Relaxed structures: TaSi4C5

The amount of P in TaSi4C5 was varied, by putting it in place of one Si atom (site 2 of 2) in cells of 20 and 10 atoms. In each cell the atoms and the lattice relaxed.

P substituting for Si (site 2 of 2) in TaSi4C5 (Imm2), 12.5% P, relaxed in PBEsol:
20
Lattice="-3.0781 -0.0106 -4.4675 -3.0778 0.0109 4.4673 -1.5394 7.9321 2.2527" pbc="T T T"
C -4.613 4.774 -2.209
C -4.661 1.789 -2.133
Si -3.077 1.622 -1.094
Si -3.076 4.686 -1.107
C -6.155 3.114 0.018
C -3.078 3.16 0.033
C -6.158 6.126 0.051
C -3.077 6.139 0.051
Si -4.605 3.226 1.131
Si -1.551 3.243 1.131
Si -4.616 6.273 1.102
C -4.618 7.901 2.046
C -4.571 1.787 2.336
C -4.622 4.748 2.255
P -3.078 1.674 3.331
Si -3.081 4.697 3.349
Ta -6.184 7.931 3.481
Ta -3.052 7.929 3.483
C -3.077 0.118 4.189
Si -4.619 6.327 5.566

P substituting for Si (site 2 of 2) in TaSi4C5 (Imm2), 25% P, relaxed in PBEsol:
10
Lattice="-3.0395 0 0 0 -0.0222 -4.5101 1.5198 -7.8531 2.2161" pbc="T T T"
Si -1.52 -3.231 -3.414
C -1.52 -4.796 -2.261
C -1.52 -1.811 -2.24
Si 0 -1.615 -1.182
Si 0 -4.667 -1.137
Ta 0 -7.868 -1.045
C 0 -3.137 -0.015
C 0 -6.073 0.113
P -1.52 -6.234 1.117
C -1.52 -7.793 1.937
